Relaxed structures: Nb3Si

A uniaxial stress strained Nb3Si along [001]. Positive strain is tensile. The atoms and the rest of the lattice relaxed, so that the only stress is the imposed one.

Nb3Si (Pm-3n), +0.8% uniaxial strain along [001], relaxed in r2SCAN (VASP):
{"group": "P4_2/mmc", "cell": {"a": 5.082, "c": 5.136}, "sites": [["Nb", "2e", 0, 0, 0.25], ["Nb", "4k", 0.2474, 0.5, 0.5], ["Si", "2c", 0, 0.5, 0]]}

Nb3Si (Pm-3n), +0.8% uniaxial strain along [001], relaxed in PBEsol (ABINIT):
{"group": "P4_2/mmc", "cell": {"a": 5.049, "c": 5.101}, "sites": [["Nb", "2e", 0, 0, 0.25], ["Nb", "4k", 0.2488, 0.5, 0.5], ["Si", "2c", 0, 0.5, 0]]}

Nb3Si (Pm-3n), +1.6% uniaxial strain along [001], relaxed in r2SCAN (VASP):
{"group": "P4_2/mmc", "cell": {"a": 5.069, "c": 5.177}, "sites": [["Nb", "2e", 0, 0, 0.25], ["Nb", "4k", 0.2449, 0.5, 0.5], ["Si", "2c", 0, 0.5, 0]]}

Nb3Si (Pm-3n), +1.6% uniaxial strain along [001], relaxed in PBEsol (ABINIT):
{"group": "P4_2/mmc", "cell": {"a": 5.039, "c": 5.141}, "sites": [["Nb", "2e", 0, 0, 0.25], ["Nb", "4k", 0.2472, 0.5, 0.5], ["Si", "2c", 0, 0.5, 0]]}

Nb3Si (Pm-3n), +2.4% uniaxial strain along [001], relaxed in r2SCAN (VASP):
{"group": "P4_2/mmc", "cell": {"a": 5.059, "c": 5.217}, "sites": [["Nb", "2e", 0, 0, 0.25], ["Nb", "4k", 0.2436, 0.5, 0.5], ["Si", "2c", 0, 0.5, 0]]}

Nb3Si (Pm-3n), +2.4% uniaxial strain along [001], relaxed in PBEsol (ABINIT):
{"group": "P4_2/mmc", "cell": {"a": 5.028, "c": 5.182}, "sites": [["Nb", "2e", 0, 0, 0.25], ["Nb", "4k", 0.2455, 0.5, 0.5], ["Si", "2c", 0, 0.5, 0]]}

Nb3Si (Pm-3n), +2.4% uniaxial strain along [001], other dimensions held, relaxed in r2SCAN (VASP):
{"group": "P4_2/mmc", "cell": {"a": 5.095, "c": 5.217}, "sites": [["Nb", "2e", 0, 0, 0.25], ["Nb", "4k", 0.2442, 0.5, 0.5], ["Si", "2c", 0, 0.5, 0]]}

Nb3Si (Pm-3n), +2.4% uniaxial strain along [001], other dimensions held, relaxed in PBEsol (ABINIT):
{"group": "P4_2/mmc", "cell": {"a": 5.06, "c": 5.182}, "sites": [["Nb", "2e", 0, 0, 0.25], ["Nb", "4k", 0.2461, 0.5, 0.5], ["Si", "2c", 0, 0.5, 0]]}
